Relaxed structures: NdOs4P12

In NdOs4P12, one Os atom in 8 was replaced by Mn, Fe or Ru. All runs used one cell of 34 atoms, in which the atoms and the lattice relaxed.

NdOs4P12 (Im-3), spin-polarized, relaxed in PBEsol (our DFT code):
{"group": "Im-3", "cell": {"a": 8.048}, "sites": [["Nd", "2a", 0, 0, 0], ["Os", "8c", 0.25, 0.25, 0.25], ["P", "24g", 0, 0.1438, 0.3562]]}

NdOs4P12 (Im-3), spin-polarized, relaxed in r2SCAN (VASP):
{"group": "Im-3", "cell": {"a": 8.092}, "sites": [["Nd", "2a", 0, 0, 0], ["Os", "8c", 0.25, 0.25, 0.25], ["P", "24g", 0, 0.1428, 0.3572]]}

Fe substituting for Os in NdOs4P12 (Im-3), 1 in 8, spin-polarized, relaxed in PBEsol (our DFT code):
{"group": "R-3", "cell": {"a": 11.316, "c": 13.901}, "sites": [["Fe", "3b", 0, 0, 0.5], ["Nd", "6c", 0, 0, 0.2507], ["Os", "3a", 0, 0, 0], ["Os", "9d", 0, 0.5, 0.5], ["Os", "9e", 0, 0.5, 0], ["P", "18f", 0.0201, 0.1813, 0.5806], ["P", "18f", 0.0242, 0.1906, 0.0834], ["P", "18f", 0.0454, 0.5948, 0.8455], ["P", "18f", 0.0491, 0.5959, 0.3454]]}

Fe substituting for Os in NdOs4P12 (Im-3), 1 in 8, spin-polarized, relaxed in r2SCAN (our DFT code):
{"group": "R-3", "cell": {"a": 11.388, "c": 13.985}, "sites": [["Fe", "3b", 0, 0, 0.5], ["Nd", "6c", 0, 0, 0.2504], ["Os", "3a", 0, 0, 0], ["Os", "9d", 0, 0.5, 0.5], ["Os", "9e", 0, 0.5, 0], ["P", "18f", 0.0214, 0.1832, 0.5809], ["P", "18f", 0.0246, 0.1911, 0.0833], ["P", "18f", 0.0457, 0.5945, 0.8452], ["P", "18f", 0.0487, 0.5956, 0.345]]}

Fe substituting for Os in NdOs4P12 (Im-3), 1 in 8, spin-polarized, relaxed in HSE06 (our DFT code):
{"group": "R-3", "cell": {"a": 11.322, "c": 13.911}, "sites": [["Fe", "3b", 0, 0, 0.5], ["Nd", "6c", 0, 0, 0.2507], ["Os", "3a", 0, 0, 0], ["Os", "9d", 0, 0.5, 0.5], ["Os", "9e", 0, 0.5, 0], ["P", "18f", 0.0219, 0.1839, 0.5808], ["P", "18f", 0.025, 0.1918, 0.083], ["P", "18f", 0.0447, 0.594, 0.8447], ["P", "18f", 0.0482, 0.5951, 0.3446]]}

Ru substituting for Os in NdOs4P12 (Im-3), 1 in 8, spin-polarized, relaxed in PBEsol (our DFT code):
{"group": "R-3", "cell": {"a": 11.376, "c": 13.933}, "sites": [["Nd", "6c", 0, 0, 0.25], ["Os", "3a", 0, 0, 0], ["Os", "9d", 0, 0.5, 0.5], ["Os", "9e", 0, 0.5, 0], ["P", "18f", 0.0227, 0.1891, 0.5829], ["P", "18f", 0.023, 0.1896, 0.0834], ["P", "18f", 0.0476, 0.5958, 0.8458], ["P", "18f", 0.048, 0.5958, 0.3457], ["Ru", "3b", 0, 0, 0.5]]}

Ru substituting for Os in NdOs4P12 (Im-3), 1 in 8, spin-polarized, relaxed in r2SCAN (VASP):
{"group": "R-3", "cell": {"a": 11.439, "c": 14.009}, "sites": [["Nd", "6c", 0, 0, 0.2502], ["Os", "3b", 0, 0, 0.5], ["Os", "9d", 0, 0.5, 0.5], ["Os", "9e", 0, 0.5, 0], ["P", "18f", 0.0239, 0.8334, 0.083], ["P", "18f", 0.0239, 0.8334, 0.5834], ["P", "18f", 0.0474, 0.4523, 0.3451], ["P", "18f", 0.0476, 0.4525, 0.845], ["Ru", "3a", 0, 0, 0]]}

Ru substituting for Os in NdOs4P12 (Im-3), 1 in 8, spin-polarized, relaxed in HSE06 (our DFT code):
{"group": "R-3", "cell": {"a": 11.38, "c": 13.932}, "sites": [["Nd", "6c", 0, 0, 0.2508], ["Os", "3b", 0, 0, 0.5], ["Os", "9d", 0, 0.5, 0.5], ["Os", "9e", 0, 0.5, 0], ["P", "18f", 0.0239, 0.8332, 0.0827], ["P", "18f", 0.0239, 0.833, 0.5831], ["P", "18f", 0.047, 0.4518, 0.345], ["P", "18f", 0.0472, 0.4522, 0.8449], ["Ru", "3a", 0, 0, 0]]}
